Computed properties of Cr4GaInC2 (P-6m2)

This crystal was modelled from Cr4GaAlC2 (P-6m2; itself made from Cr2AlC by substitution) by replacing Al by In.

The geometry is from PBEsol (VASP, 520 eV cutoff) under symmetry constraints. Single-point runs followed with r2SCAN (VASP). Values from the machine-learned potential PET-OMat-S follow a separate relaxation.

Computing times, on virtual CPUs of a shared server
Method | k-points | One run
PBEsol (VASP) | 16×16×3 | 90 s on 2 CPUs
r2SCAN (VASP) | 16×16×3 | 5.6 min on 2 CPUs
PET-OMat-S | n/a | under 1 s on 1 CPU
One run is the wall time to compute the 8-atom cell from scratch, at fixed geometry with those k-points, plus any analysis of its bands, orbitals and charges, which differs between methods.

The density of states is a broadened average over interpolated bands, and can be 20% or more from the value at the Fermi level itself. The properties listed below are for a state with no moment on Cr. The formation energy's elemental references include diamond-cubic C.

The crystal is hexagonal (P-6m2). Its primitive cell in extended XYZ format, in Å:
8
Lattice="2.8914 0 0 -1.4457 2.504 0 0 0 12.6697" pbc="T T T"
C 0 0 3.048
C 0 0 9.622
In 0 1.669 6.335
Cr 0 1.669 2.016
Cr 1.446 0.835 8.618
Cr 1.446 0.835 4.052
Cr 0 1.669 10.654
Ga 1.446 0.835 0

Property | Method and value
Formation energy (eV/atom) | PBEsol gives −0.107, PET-OMat-S gives −0.076
Volume per atom (Å³) | PBEsol gives 11.47, PET-OMat-S gives 11.99
Bulk modulus (GPa) | PET-OMat-S gives 140
Density of states at E_F (states/eV per atom) | PBEsol gives 0.93, r2SCAN gives 0.81

It has no band gap in PBEsol, and the states at the Fermi level are mainly Cr d.

At 0 K, PET-OMat-S finds no imaginary vibration in a supercell of 32 atoms.